Relaxed structures: La2O2S

One point defect at a time was put into La2O2S: La vacancy; O interstitial; H interstitial. The perfect cell has 30 atoms. Its lattice was held, and the atoms relaxed.

A neutral La vacancy in La2O2S (P-3m1), 30-atom cell, spin-polarized, relaxed in PBEsol (Quantum ESPRESSO):
{"group": "P31m", "cell": {"a": 6.964, "c": 13.752}, "sites": [["La", "1a", 0, 0, 0.8869], ["La", "2b", "1/3", "2/3", 0.3906], ["La", "2b", "1/3", "2/3", 0.8881], ["La", "3c", 0, 0.6679, 0.1069], ["La", "3c", 0, 0.6716, 0.6064], ["O", "1a", 0, 0, 0.0613], ["O", "1a", 0, 0, 0.5853], ["O", "2b", "1/3", "2/3", 0.0612], ["O", "2b", "1/3", "2/3", 0.5719], ["O", "3c", 0, 0.6145, 0.442], ["O", "3c", 0, 0.6683, 0.9338], ["S", "3c", 0, 0.3367, 0.2425], ["S", "3c", 0, 0.3387, 0.7526]]}

A neutral O interstitial in La2O2S (P-3m1), 30-atom cell, relaxed in PBEsol (Quantum ESPRESSO):
31
Lattice="0 6.9636 0 -6.0306 -3.4818 0 0 0 13.7522" pbc="T T T"
O -5.987 1.115 0.931
O -1.98 1.143 0.911
O -3.959 4.627 0.931
La -3.97 2.292 1.534
La -6.002 -1.203 1.552
La -1.96 5.8 1.552
S -4.001 -0.018 3.441
S -5.998 3.463 3.441
S -1.985 3.474 3.441
La -1.999 1.154 5.321
La -6.029 1.151 5.362
La -4.011 4.646 5.362
O -4.03 2.327 5.95
O -6.017 -1.162 5.992
O -2.002 5.792 5.992
O -2.051 1.184 7.646
O -6.027 1.163 7.762
O -4.021 4.638 7.762
La -3.974 2.294 8.322
La -2.014 -1.145 8.398
La -0.016 2.317 8.398
O -1.016 0.586 9.929
S -4.074 -0.031 10.33
S -2.01 3.543 10.33
S -5.688 3.284 10.499
La -1.969 1.137 12.201
La -5.988 1.068 12.319
La -3.919 4.652 12.319
O -5.992 -1.231 12.896
O -3.966 2.29 12.874
O -1.93 5.804 12.896

A neutral H interstitial in La2O2S (P-3m1), 30-atom cell, spin-polarized, relaxed in PBEsol (Quantum ESPRESSO):
{"group": "P-31m", "cell": {"a": 6.964, "c": 13.752}, "sites": [["H", "1a", 0, 0, 0], ["La", "6k", 0, 0.3303, 0.11], ["La", "6k", 0, 0.3339, 0.6102], ["O", "6k", 0, 0.3333, 0.4357], ["O", "6k", 0, 0.3382, 0.935], ["S", "2e", 0, 0, 0.25], ["S", "4h", "1/3", "2/3", 0.2499]]}
